MgCdZn4O6 (C2/m)

The starting structure is that of ZnO (Fm-3m), with 1/6 of the Zn replaced by Cd and 1/6 of the Zn replaced by Mg in one ordered arrangement.

How was it computed?
The geometry is from r2SCAN (VASP, 520 eV cutoff) under symmetry constraints. Single-point runs followed with the hybrid HSE06 (VASP). Values from PBEsol (VASP) follow a separate relaxation.

Computing times, on virtual CPUs of a shared Intel Xeon server
Method | k-points | One run
r2SCAN (VASP) | 8×4×8 | not given
r2SCAN (GPAW) | 8×4×8 | 12 min on 8 CPUs
PBEsol (VASP) | 8×4×8 | not given
HSE06 (VASP) | 5×2×5 | not given
One run is the wall time to compute the 12-atom cell from scratch, at fixed geometry with those k-points, plus any analysis of its bands, orbitals and charges, which differs between methods.

What does the calculation predict?
Property | r2SCAN | HSE06 | PBEsol
Band gap (eV) | 1.50 | 2.54 | 0.84
Formation energy (eV/atom) | −1.719 | n/a | −1.540
Volume per atom (Å³) | 10.30 | n/a | 10.28
Bulk modulus (GPa) | n/a | n/a | 163
Harmonic-mean electron mass (m_e) | 0.219 | n/a | 0.187
Harmonic-mean hole mass (m_e) | 1.01 | n/a | 0.99

In r2SCAN the gap is indirect; the valence edge is mainly O p and Zn d; the conduction edge is mainly Zn s and O s. HLE16 in the program VASP disagrees on the harmonic-mean hole mass, giving 1.34 m_e.

What is known of its stability?
At 0 K, PBEsol finds no imaginary vibration at the zone centre.

Where are the atoms?
The crystal is monoclinic (C2/m). Its primitive cell in POSCAR format:
MgCdZn4O6
1.0
0 3.0696 0
-1.4344 0 6.0262
6.6858 -1.5348 -0.0303
O Mg Zn Cd
6 1 4 1
Direct
0.4953 0.7723 0.9906
0.1651 0.0752 0.3301
0.8246 0.4062 0.6492
0.5047 0.2277 0.0094
0.1754 0.5938 0.3508
0.8349 0.9248 0.6699
0 0 0
0.3298 0.1608 0.6596
0.6702 0.8392 0.3404
0.3323 0.6727 0.6646
0.6677 0.3273 0.3354
0 0.5 0

Mg has 6 O at 2.08 to 2.15 Å; Zn has 6 O at 2.04 to 2.28 Å; Cd has 6 O at 2.28 to 2.29 Å.